Relaxed structures: In5Al2Sb7

One point defect at a time was put into In5Al2Sb7: In vacancy (site 1 of 3); Sb vacancy (site 1 of 4); Sb vacancy (site 4 of 4). The perfect cell has 28 atoms. Its lattice was held, and the atoms relaxed.

A neutral In vacancy (site 1 of 3) in In5Al2Sb7 (P1), 28-atom cell, relaxed in r2SCAN:
27
Lattice="-7.1988 3.221 0.0022 1.443 6.4423 -10.0799 -7.1989 -9.6632 0.0024" pbc="T T T"
Sb -0.683 5.672 -9.257
Sb -7.921 2.393 -9.245
In -2.9 0.908 -8.653
In -10.027 -2.259 -8.511
Sb -5.134 5.823 -7.927
Sb -5.109 -0.68 -7.825
Al -7.219 0.841 -7.087
Al 0.037 4.185 -7.115
Sb -2.099 2.633 -6.539
Sb -9.198 -0.803 -6.132
In -4.356 -2.435 -5.677
In -4.309 4.225 -5.693
Sb -6.682 -3.916 -4.963
Sb -6.46 2.426 -5.01
In -1.44 0.928 -4.354
Sb -10.609 -3.57 -3.715
Sb -3.702 -0.609 -3.564
Al -5.718 -5.501 -3.004
Al -5.839 0.871 -2.869
Sb -7.96 -0.783 -2.473
Sb -7.796 -7.057 -2.217
In -10.082 -5.428 -1.584
In -2.83 -2.334 -1.471
Sb -5.078 -3.977 -0.848
Sb -5.031 2.469 -0.792
In -7.263 -2.307 -0.096
In -7.194 -8.74 0.002

A neutral In vacancy (site 1 of 3) in In5Al2Sb7 (P1), 28-atom cell, relaxed in PBEsol:
27
Lattice="-7.1591 3.2048 0.0009 1.4345 6.4129 -10.0247 -7.1607 -9.6181 0.0025" pbc="T T T"
Sb -7.881 2.37 -9.19
Sb -0.678 5.641 -9.219
In -2.894 0.901 -8.606
In -9.963 -2.232 -8.468
Sb -5.107 5.815 -7.885
Sb -5.079 -0.694 -7.761
Al 0.038 4.198 -7.05
Al -7.207 0.805 -7.026
Sb -2.09 2.629 -6.504
Sb -9.14 -0.889 -6.017
In -4.283 4.226 -5.652
In -4.325 -2.463 -5.634
Sb -6.418 2.412 -4.976
Sb -6.727 -3.816 -4.906
In -1.435 0.924 -4.328
Sb -10.479 -3.474 -3.738
Sb -3.679 -0.621 -3.543
Al -5.674 -5.451 -3.018
Al -5.833 0.835 -2.84
Sb -7.945 -0.868 -2.539
Sb -7.74 -7.008 -2.213
In -10.023 -5.375 -1.609
In -2.786 -2.354 -1.472
Sb -5.056 -3.949 -0.843
Sb -4.99 2.467 -0.803
In -7.24 -2.283 -0.095
In -7.153 -8.696 0

A neutral Sb vacancy (site 1 of 4) in In5Al2Sb7 (P1), 28-atom cell, relaxed in r2SCAN:
27
Lattice="-7.1988 3.221 0.0022 1.443 6.4423 -10.0799 -7.1989 -9.6632 0.0024" pbc="T T T"
In -5.703 4.137 -10.064
In -5.539 -2.245 -9.704
Sb -7.928 2.51 -9.288
Sb -0.615 5.657 -9.302
In -2.807 7.32 -8.702
In -3.183 0.613 -8.381
Sb -5.084 5.814 -7.872
Al -0.003 4.104 -7.189
Al -7.527 1.198 -7.054
Sb -9.349 -0.609 -6.546
Sb -2.08 2.535 -6.462
In -4.457 -1.977 -6.442
In -4.278 4.161 -5.721
Sb -6.392 -3.953 -5.164
Sb -6.447 2.442 -4.984
In -8.584 -2.315 -4.367
In -1.444 0.926 -4.19
Sb -3.74 -0.72 -3.773
Sb -10.842 -3.813 -3.533
Al -5.738 -5.444 -2.922
Al -5.739 0.859 -2.92
Sb -7.827 -0.66 -2.2
Sb -7.698 -7.098 -2.028
In -2.912 -2.338 -1.504
In -10.012 -5.576 -1.441
Sb -5.029 2.439 -0.843
Sb -5.05 -4.1 -0.673

A neutral Sb vacancy (site 1 of 4) in In5Al2Sb7 (P1), 28-atom cell, relaxed in PBEsol:
27
Lattice="-7.1591 3.2048 0.0009 1.4345 6.4129 -10.0247 -7.1607 -9.6181 0.0025" pbc="T T T"
In -5.683 4.102 -10.004
In -5.478 -2.062 -9.655
Sb -7.91 2.481 -9.256
Sb -0.553 5.706 -9.258
In -2.804 7.282 -8.682
In -3.256 0.464 -8.33
Sb -5.064 5.784 -7.834
Al -0.024 4.09 -7.174
Al -7.446 1.146 -7.045
Sb -9.303 -0.624 -6.521
Sb -2.099 2.467 -6.494
In -4.358 -1.939 -6.256
In -4.245 4.124 -5.708
Sb -6.35 -3.904 -5.164
Sb -6.404 2.416 -4.97
In -8.542 -2.304 -4.343
In -1.43 0.913 -4.207
Sb -3.694 -0.708 -3.657
Sb -10.786 -3.802 -3.532
Al -5.694 -5.386 -2.935
Al -5.716 0.872 -2.879
Sb -7.791 -0.666 -2.178
Sb -7.655 -7.04 -2.093
In -9.968 -5.57 -1.459
In -2.891 -2.346 -1.412
Sb -5.047 2.473 -0.823
Sb -5.036 -4.124 -0.63

A neutral Sb vacancy (site 4 of 4) in In5Al2Sb7 (P1), 28-atom cell, relaxed in r2SCAN:
27
Lattice="-7.1988 3.221 0.0022 1.443 6.4423 -10.0799 -7.1989 -9.6632 0.0024" pbc="T T T"
Sb -7.874 2.638 -9.33
Sb -0.692 5.683 -9.239
In -2.876 1.1 -8.589
In -3.021 7.173 -8.53
Sb -5.073 -0.61 -7.912
Al -7.36 0.668 -7.665
Sb -5.219 5.569 -7.565
Al -0.076 4.093 -7.152
Sb -9.359 -0.623 -6.517
Sb -2.316 2.763 -6.378
In -4.377 -2.241 -5.673
In -5.055 3.555 -5.09
Sb -6.479 -4.06 -5.03
In -0.974 0.94 -4.623
In -8.616 -2.333 -4.321
Sb -3.367 -0.493 -3.678
Sb -10.953 -3.891 -3.593
Al -5.45 1.124 -3.053
Al -5.76 -5.505 -2.846
Sb -7.636 -0.475 -2.348
Sb -7.849 -7.071 -2.238
In -2.757 -2.24 -1.508
In -10.087 -5.497 -1.419
Sb -4.99 -3.886 -0.856
Sb -5.039 2.424 -0.731
In -7.213 -8.74 -0.046
In -7.066 -2.124 -0.014

A neutral Sb vacancy (site 4 of 4) in In5Al2Sb7 (P1), 28-atom cell, relaxed in PBEsol:
27
Lattice="-7.1591 3.2048 0.0009 1.4345 6.4129 -10.0247 -7.1607 -9.6181 0.0025" pbc="T T T"
Sb -7.822 2.64 -9.292
Sb -0.683 5.653 -9.184
In -2.852 1.103 -8.541
In -3.006 7.127 -8.473
Sb -5.031 -0.607 -7.867
Al -7.308 0.687 -7.602
Sb -5.181 5.512 -7.495
Al -0.072 4.062 -7.106
Sb -9.314 -0.623 -6.477
Sb -2.335 2.777 -6.336
In -4.351 -2.226 -5.631
In -5.06 3.52 -5.062
Sb -6.441 -4.043 -5.001
In -0.969 0.943 -4.619
In -8.573 -2.33 -4.297
Sb -3.339 -0.474 -3.66
Sb -10.898 -3.894 -3.589
Al -5.433 1.147 -3.081
Al -5.729 -5.488 -2.828
Sb -7.591 -0.465 -2.345
Sb -7.815 -7.052 -2.23
In -2.738 -2.222 -1.504
In -10.045 -5.483 -1.404
Sb -4.956 -3.864 -0.854
Sb -5.021 2.392 -0.727
In -7.168 -8.698 -0.04
In -7.017 -2.099 -0.02
